Computed properties of Ba2Al (P-62m)

The starting structure is a calculated one from the Alexandria database (agm005502031).

Structure relaxed by r2SCAN in our DFT code. Relaxed separately: PBEsol (our DFT code), the machine-learned potential MACE-MPA-0 and MS-B86bl (VASP).

Computing times, on virtual CPUs of a shared AMD EPYC server
Method | k-points | One run
r2SCAN (our DFT code) | 4×4×6 | 52 s on 1 CPU
r2SCAN (VASP) | 4×4×6 | not given
PBEsol (our DFT code) | 4×4×6 | 27 s on 1 CPU
r2SCAN+SOC (our DFT code) | 4×4×6 | 61 s on 2 CPUs
MS-B86bl (VASP) | 4×4×6 | not given
HSE06 (our DFT code) | 4×4×6 | 71 s on 4 CPUs
MACE-MPA-0 | n/a | under 1 s on 1 CPU
One run is the wall time to compute the 9-atom cell from scratch, at fixed geometry with those k-points, plus any analysis of its bands, orbitals and charges, which differs between methods.

MS-B86bl is a meta-GGA “made simple”, meant for molecules on metals. The density of states is a broadened average over interpolated bands, and can be 20% or more from the value at the Fermi level itself.

Method | Formation energy (eV/atom) | Bulk modulus (GPa) | Density of states within 0.4 eV of E_F (states/eV per atom)
r2SCAN | −0.091 | n/a | 1.15
PBEsol | −0.047 | n/a | 1.16
MACE-MPA-0 | −0.033 | 18 | n/a
MS-B86bl | −0.039 | n/a | 1.15

Local-orbital optB88-vdW in the program SIESTA disagrees on the formation energy, giving −0.234 eV/atom.

At 0 K, PBEsol finds almost no stiffness against one strain.

The crystal is hexagonal (P-62m). Its primitive cell in JSON:
{"lattice_angstrom": [[8.971, 0.0, 0.0], [-4.4855, 7.7692, 0.0], [0.0, 0.0, 5.6566]], "species": ["Al", "Al", "Al", "Ba", "Ba", "Ba", "Ba", "Ba", "Ba"], "fractional": [[0.0, 0.0, 0.0], [0.3333, 0.6667, 0.5], [0.6667, 0.3333, 0.5], [0.4131, 0.0, 0.0], [0.5869, 0.5869, 0.0], [0.0, 0.4131, 0.0], [0.7432, 0.0, 0.5], [0.2568, 0.2568, 0.5], [0.0, 0.7432, 0.5]]}